Relaxed structures: MnCr2GeS6

One point defect at a time was put into MnCr2GeS6: Cu interstitial; H interstitial. The perfect cell has 30 atoms. Its lattice was held, and the atoms relaxed.

MnCr2GeS6 (R3), spin-polarized, relaxed in r2SCAN:
{"group": "R3", "cell": {"a": 6.129, "c": 16.569}, "sites": [["Cr", "3a", 0, 0, 0.3059], ["Cr", "3a", 0, 0, 0.8081], ["Ge", "3a", 0, 0, 0.5006], ["Mn", "3a", 0, 0, 0.0085], ["S", "9b", 0.0008, 0.3108, 0.901], ["S", "9b", 0.0164, 0.708, 0.4037]]}

MnCr2GeS6 (R3), spin-polarized, relaxed in r2SCAN+rVV10:
{"group": "R3", "cell": {"a": 6.108, "c": 16.495}, "sites": [["Cr", "3a", 0, 0, 0.1919], ["Cr", "3a", 0, 0, 0.6942], ["Ge", "3a", 0, 0, 0.4993], ["Mn", "3a", 0, 0, 0.9912], ["S", "9b", 0.0231, 0.3556, 0.7656], ["S", "9b", 0.041, 0.6832, 0.2632]]}

A neutral Cu interstitial in MnCr2GeS6 (R3), 30-atom cell, spin-polarized, relaxed in r2SCAN:
31
Lattice="-3.0646 -5.308 0 3.0646 -5.308 0 0 0 16.5692" pbc="T T T"
S 0.988 -8.696 1.167
S -1.896 -7.124 1.167
S 0.908 -5.412 1.167
Cr 0 -3.539 2.373
Cu 0 0 2.497
Ge 0 -7.077 2.764
S -1.013 -5.159 3.896
S 1.91 -3.605 3.896
S -0.897 -1.851 3.896
Cr 0 0 5.212
Mn 0 -3.539 5.698
S 0.865 -8.967 6.735
S -2.069 -6.882 6.735
S 1.204 -5.383 6.735
Cr 0 -7.077 7.901
Ge 0 0 8.367
S -0.963 -8.71 9.431
S 1.895 -7.095 9.431
S -0.932 -5.427 9.431
Cr 0 -3.539 10.595
Mn 0 -7.077 11.185
S 1.001 -5.098 12.194
S -1.851 -3.626 12.194
S 0.85 -1.892 12.194
Cr 0 0 13.345
Ge 0 -3.539 13.784
S -0.916 -8.922 14.888
S 2.055 -6.948 14.888
S -1.139 -5.362 14.888
Cr 0 -7.077 16.114
Mn 0 0 16.432

A neutral Cu interstitial in MnCr2GeS6 (R3), 30-atom cell, spin-polarized, relaxed in PBEsol:
31
Lattice="-2.9717 -5.1472 0 2.9717 -5.1472 0 0 0 15.8791" pbc="T T T"
S 0.971 -8.505 1.04
S -1.908 -6.883 1.04
S 0.937 -5.2 1.04
Cr 0 -3.431 2.231
Cu 0 0 2.405
Ge 0 -6.863 2.708
S -0.948 -4.931 3.818
S 1.773 -3.503 3.818
S -0.824 -1.861 3.818
Cr 0 0 4.987
Mn 0 -3.431 5.314
S 1.08 -5.134 6.407
S -2.014 -3.515 6.407
S 0.934 -1.645 6.407
Cr 0 -6.863 7.506
Ge 0 0 8.084
S -0.958 -8.336 9.089
S 1.755 -6.956 9.089
S -0.797 -5.297 9.089
Cr 0 -3.431 10.192
Mn 0 -6.863 10.579
S 0.938 -5.065 11.653
S -1.883 -3.427 11.653
S 0.946 -1.803 11.653
Cr 0 0 12.764
Ge 0 -3.431 13.311
S -0.794 -8.709 14.332
S 1.996 -6.628 14.332
S -1.202 -5.252 14.332
Cr 0 -6.863 15.462
Mn 0 0 15.763

A neutral Cu interstitial in MnCr2GeS6 (R3), 30-atom cell, spin-polarized, relaxed in r2SCAN+rVV10:
31
Lattice="-3.054 -5.2896 0 3.054 -5.2896 0 0 0 16.4947" pbc="T T T"
S 0.989 -8.666 1.16
S -1.892 -7.103 1.16
S 0.903 -5.39 1.16
Cr 0 -3.526 2.365
Cu 0 0 2.476
Ge 0 -7.053 2.748
S -1.005 -5.149 3.884
S 1.907 -3.585 3.884
S -0.903 -1.845 3.884
Cr 0 0 5.183
Mn 0 -3.526 5.673
S 0.862 -8.936 6.706
S -2.061 -6.858 6.706
S 1.2 -5.365 6.706
Cr 0 -7.053 7.868
Ge 0 0 8.333
S -0.957 -8.687 9.389
S 1.893 -7.065 9.389
S -0.936 -5.407 9.389
Cr 0 -3.526 10.553
Mn 0 -7.053 11.15
S 0.999 -5.087 12.135
S -1.851 -3.611 12.135
S 0.852 -1.881 12.135
Cr 0 0 13.28
Ge 0 -3.526 13.736
S -0.9 -8.885 14.819
S 2.036 -6.916 14.819
S -1.137 -5.358 14.819
Cr 0 -7.053 16.036
Mn 0 0 16.349

A neutral H interstitial in MnCr2GeS6 (R3), 30-atom cell, spin-polarized, relaxed in r2SCAN:
31
Lattice="-3.0646 -5.308 0 3.0646 -5.308 0 0 0 16.5692" pbc="T T T"
S 0.97 -1.852 0.97
S 0.951 -8.67 1.124
S 0.819 -5.452 1.166
H -1.87 -6.267 1.973
Cr -0.028 -3.594 2.345
Ge 0.216 -7.173 2.906
S -0.969 -5.201 3.86
S 1.901 -3.599 3.876
S -0.81 -1.915 3.916
Cr -3.029 -5.291 5.079
Mn 0.023 -3.569 5.671
S 0.86 -8.972 6.684
S -2.062 -6.862 6.684
S 1.234 -5.409 6.668
Cr -0.002 -7.073 7.852
Ge 3.059 -5.305 8.286
S -0.976 -8.71 9.38
S 1.884 -7.067 9.391
S -0.948 -5.412 9.377
Cr -0.025 -3.517 10.555
Mn -0.049 -7.05 11.148
S -1.899 -3.612 12.143
S 0.945 -5.066 12.173
S 0.798 -1.863 12.171
Cr 3.007 -5.274 13.33
Ge -0.088 -3.509 13.754
S 1.976 -6.904 14.831
S -0.993 -8.866 14.855
S -1.223 -5.291 14.905
Cr -0.04 -7.022 16.11
Mn 2.891 -5.19 16.496

A neutral H interstitial in MnCr2GeS6 (R3), 30-atom cell, spin-polarized, relaxed in PBEsol:
31
Lattice="-2.9717 -5.1472 0 2.9717 -5.1472 0 0 0 15.8791" pbc="T T T"
S 0.896 -8.513 1.012
S 0.9 -1.694 0.955
S 0.875 -5.233 1.051
H -1.804 -5.976 2.005
Cr -0.05 -3.479 2.198
Ge 0.188 -6.973 2.822
S -0.929 -4.961 3.774
S 1.768 -3.555 3.754
S -0.717 -1.881 3.809
Cr -2.94 -5.138 4.903
Mn 0.029 -3.46 5.275
S 1.104 -5.153 6.35
S -2.003 -3.519 6.356
S 0.944 -1.647 6.359
Cr 0 -6.865 7.463
Ge 2.963 -5.137 8.025
S -0.978 -8.328 9.048
S -0.807 -5.281 9.035
S 1.735 -6.935 9.057
Cr -0.026 -3.412 10.151
Mn -0.038 -6.841 10.538
S 0.891 -5.041 11.62
S -1.933 -3.415 11.605
S 0.899 -1.767 11.618
Cr 2.915 -5.115 12.738
Ge -0.074 -3.409 13.262
S -0.875 -8.644 14.297
S 1.901 -6.599 14.276
S -1.276 -5.206 14.328
Cr -0.052 -6.82 15.464
Mn 2.818 -5.098 15.716

A neutral H interstitial in MnCr2GeS6 (R3), 30-atom cell, spin-polarized, relaxed in r2SCAN+rVV10:
31
Lattice="-3.054 -5.2896 0 3.054 -5.2896 0 0 0 16.4947" pbc="T T T"
S 0.966 -1.843 0.969
S 0.95 -8.644 1.116
S 0.822 -5.43 1.161
H -1.878 -6.228 1.97
Cr -0.027 -3.579 2.334
Ge 0.207 -7.149 2.892
S -0.969 -5.186 3.84
S 1.896 -3.588 3.858
S -0.811 -1.908 3.899
Cr -3.019 -5.275 5.054
Mn 0.023 -3.557 5.644
S 1.226 -5.392 6.635
S 0.86 -8.939 6.651
S -2.053 -6.843 6.652
Cr 0 -7.05 7.815
Ge 3.05 -5.288 8.252
S -0.974 -8.681 9.339
S -0.942 -5.392 9.334
S 1.88 -7.045 9.35
Cr -0.023 -3.506 10.505
Mn -0.048 -7.027 11.103
S 0.944 -5.053 12.118
S -1.893 -3.602 12.085
S 0.797 -1.854 12.114
Cr 2.999 -5.257 13.27
Ge -0.087 -3.497 13.697
S -0.989 -8.83 14.786
S 1.967 -6.883 14.764
S -1.216 -5.273 14.841
Cr -0.039 -6.997 16.041
Mn 2.882 -5.17 16.421
